Relaxed structures: PbMg4Te3Se2

In PbMg4Te3Se2, every Mg atom was replaced by Zn or Hg. Each began in the structure of PbMg4Te3Se2, and the atoms and the lattice relaxed within its symmetry.

PbMg4Te3Se2 (C2/m), relaxed in r2SCAN:
{"group": "C2/m", "cell": {"a": 13.901, "b": 4.166, "c": 10.261, "beta": 120.17}, "sites": [["Mg", "4i", 0.1074, 0.5, 0.9029], ["Mg", "4i", 0.2109, 0, 0.2855], ["Pb", "2c", 0, 0, 0.5], ["Se", "4i", 0.2065, 0, 0.818], ["Te", "2a", 0, 0, 0], ["Te", "4i", 0.1105, 0.5, 0.387]]}

PbMg4Te3Se2 (C2/m), relaxed in HSE06:
{"group": "C2/m", "cell": {"a": 13.867, "b": 4.155, "c": 10.228, "beta": 120.19}, "sites": [["Mg", "4i", 0.1071, 0.5, 0.9026], ["Mg", "4i", 0.2114, 0, 0.2855], ["Pb", "2c", 0, 0, 0.5], ["Se", "4i", 0.2064, 0, 0.8181], ["Te", "2a", 0, 0, 0], ["Te", "4i", 0.1108, 0.5, 0.3869]]}

PbZn4Te3Se2 (C2/m), unstable to distortion according to a learned potential, relaxed in PBEsol:
{"group": "C2/m", "cell": {"a": 13.404, "b": 4.029, "c": 9.829, "beta": 121.04}, "sites": [["Pb", "2c", 0, 0, 0.5], ["Se", "4i", 0.2093, 0, 0.8228], ["Te", "2a", 0, 0, 0], ["Te", "4i", 0.1141, 0.5, 0.3851], ["Zn", "4i", 0.1015, 0.5, 0.9019], ["Zn", "4i", 0.2177, 0, 0.2829]]}

PbZn4Te3Se2 (C2/m), unstable to distortion according to a learned potential, relaxed in HSE06:
{"group": "C2/m", "cell": {"a": 13.639, "b": 4.118, "c": 9.959, "beta": 121.78}, "sites": [["Pb", "2c", 0, 0, 0.5], ["Se", "4i", 0.2128, 0, 0.823], ["Te", "2a", 0, 0, 0], ["Te", "4i", 0.1121, 0.5, 0.3847], ["Zn", "4i", 0.0995, 0.5, 0.9053], ["Zn", "4i", 0.2185, 0, 0.2828]]}

PbHg4Te3Se2 (C2/m), unstable to distortion according to a learned potential, relaxed in r2SCAN:
{"group": "C2/m", "cell": {"a": 14.237, "b": 4.318, "c": 10.431, "beta": 120.88}, "sites": [["Hg", "4i", 0.1047, 0.5, 0.9015], ["Hg", "4i", 0.2131, 0, 0.2886], ["Pb", "2c", 0, 0, 0.5], ["Se", "4i", 0.1997, 0, 0.8102], ["Te", "2a", 0, 0, 0], ["Te", "4i", 0.1073, 0.5, 0.3975]]}

PbHg4Te3Se2 (C2/m), unstable to distortion according to a learned potential, relaxed in PBEsol:
{"group": "C2/m", "cell": {"a": 14.037, "b": 4.23, "c": 10.303, "beta": 120.46}, "sites": [["Hg", "4i", 0.1041, 0.5, 0.9], ["Hg", "4i", 0.2129, 0, 0.2886], ["Pb", "2c", 0, 0, 0.5], ["Se", "4i", 0.1997, 0, 0.8105], ["Te", "2a", 0, 0, 0], ["Te", "4i", 0.1085, 0.5, 0.3956]]}

PbHg4Te3Se2 (C2/m), unstable to distortion according to a learned potential, relaxed in HSE06:
{"group": "C2/m", "cell": {"a": 14.189, "b": 4.309, "c": 10.401, "beta": 120.88}, "sites": [["Hg", "4i", 0.1048, 0.5, 0.9021], ["Hg", "4i", 0.2133, 0, 0.2892], ["Pb", "2c", 0, 0, 0.5], ["Se", "4i", 0.2008, 0, 0.8108], ["Te", "2a", 0, 0, 0], ["Te", "4i", 0.1077, 0.5, 0.3965]]}
